Computed properties of RuCo4InGa2 (I4/mmm)

This crystal was modelled from FeCo4Ga3 (P4/mmm) by replacing Fe by Ru, then replacing 33.3% of the Ga by In in an ordered pattern.

Method
VASP relaxed the cell in PBEsol, with PBE PAW potentials (Co, Ga_d, Ru_pv, In_d), a 450 eV cutoff, Gaussian smearing of 0.1 eV. That geometry also served for r2SCAN (VASP). A copy was also relaxed with the machine-learned potential PET-OMat-S.

Computing times, on virtual CPUs of a shared Intel Xeon server
Method | k-points | One run
PBEsol (VASP) | 8×8×8 | not given
r2SCAN (VASP) | 8×8×8 | not given
PET-OMat-S | n/a | under 1 s on 1 CPU
PBEsol+DMFT (w2dynamics) | 10×10×10 | 16 min on 16 CPUs
One run is the wall time to compute the 16-atom cell from scratch, at fixed geometry with those k-points, plus any analysis of its bands, orbitals and charges, which differs between methods. DMFT's k-points and times are for primitive cells, which can have fewer atoms, and one run covers its bands and all the iterations of its loop.

The density of states is a broadened average over interpolated bands, and can be 20% or more from the value at the Fermi level itself. Bulk RuCo4InGa2 was computed with parallel spins. At its relaxed geometry under PBEsol, one antiparallel start ends within 15 meV per magnetic atom, so the true order is left open. A review of the runs doubts the formation energy from r2SCAN (VASP), as the result may owe much to the strain of another method's geometry.

Structure
Tetragonal, I4/mmm (No. 139), with a = 3.863 Å, c = 26.442 Å
Ru 4e (0, 0, 0.2500)
Co 8g (0, 1/2, 0.1892), 8g (0, 1/2, 0.0564)
Ga 2a (0, 0, 0), 2b (0, 0, 1/2), 4e (0, 0, 0.3796)
In 4e (0, 0, 0.1224)

Properties
Formation energy (eV/atom): PBEsol gives −0.041, PET-OMat-S gives 0.010
Spin moment per atom (μB): PBEsol gives 0.12, r2SCAN gives 0.42
Volume per atom (Å³): PBEsol gives 12.33, PET-OMat-S gives 12.89
Bulk modulus (GPa): PET-OMat-S gives 161
Density of states within 0.4 eV of E_F (states/eV per atom): PBEsol gives 0.95, r2SCAN gives 0.74

It has no band gap in PBEsol, and the states at the Fermi level are mainly Co d and Ru d. Dynamical mean-field theory (PBEsol+DMFT in w2dynamics; U = 7.3 eV and J = 0.88 eV on Co d; U = 4.7 eV and J = 0.62 eV on Ru d) describes the paramagnet at 600 K. Such results depend on U and J. The paramagnet is a Fermi liquid. It has a mass enhancement of 1.6 and no large unscreened d moment.

Stability
At 0 K, PET-OMat-S finds it unstable, with imaginary vibration in a supercell of 64 atoms (down to 94i cm⁻¹).